Relaxed structures: Hf4TiSe10

The amount of Bi in Hf4TiSe10 was varied, by putting it in place of one Hf atom (site 2 of 2) in cells of 30 and 15 atoms. In each cell the atoms and the lattice relaxed.

Bi substituting for Hf (site 2 of 2) in Hf4TiSe10 (C2/m), 12.5% Bi, relaxed in PBE+D3(BJ) (VASP):
30
Lattice="-0.013 -3.716 5.9642 0.0134 -3.7197 -5.9665 16.1269 1.8581 -0.0346" pbc="T T T"
Se 15.352 -1.865 -4.486
Se 5.343 -3.715 -4.384
Se 8.594 -1.862 -4.396
Se 14.217 -0.146 -1.65
Se 4.268 -5.581 -1.575
Se 7.462 -3.708 -1.582
Se 14.213 -3.572 -1.65
Se 4.247 -1.853 -1.574
Se 10.774 -1.859 -1.591
Se 1.08 -3.719 -1.543
Bi 12.946 -5.578 -0.061
Ti 0.033 -5.574 -0.035
Hf 6.405 -5.572 0.002
Hf 3.159 -3.714 0.015
Hf 9.666 -3.714 -0.01
Ti 0.022 -1.864 -0.029
Hf 6.424 -1.863 -0.004
Hf 12.961 -1.86 -0.024
Hf 3.181 -0.005 0.006
Hf 9.66 -0.003 -0.01
Se 15.162 -1.859 1.472
Se 2.104 -5.57 1.564
Se 5.35 -3.725 1.581
Se 11.758 -3.597 1.592
Se 2.113 -1.867 1.57
Se 8.532 -1.858 1.564
Se 11.758 -0.124 1.592
Se 10.528 -1.855 4.314
Se 1.016 -3.714 4.426
Se 7.454 -3.726 4.387

Bi substituting for Hf (site 2 of 2) in Hf4TiSe10 (C2/m), 25% Bi, relaxed in PBE+D3(BJ) (VASP):
15
Lattice="0 3.7025 0 -0.0465 0 5.9705 16.4354 -1.8512 -0.123" pbc="T T T"
Bi 13.196 1.851 -0.096
Hf 3.257 0 -0.011
Hf 9.776 0 -0.024
Hf 6.512 1.851 -0.029
Se 15.672 1.851 1.356
Se 2.209 1.851 1.548
Se 5.429 0 1.559
Se 11.827 0 1.61
Se 8.627 1.851 1.551
Se 14.618 0 4.17
Se 10.673 1.851 4.318
Se 1.117 0 4.385
Se 7.501 0 4.363
Se 4.297 1.851 4.368
Ti 0.057 1.851 5.895
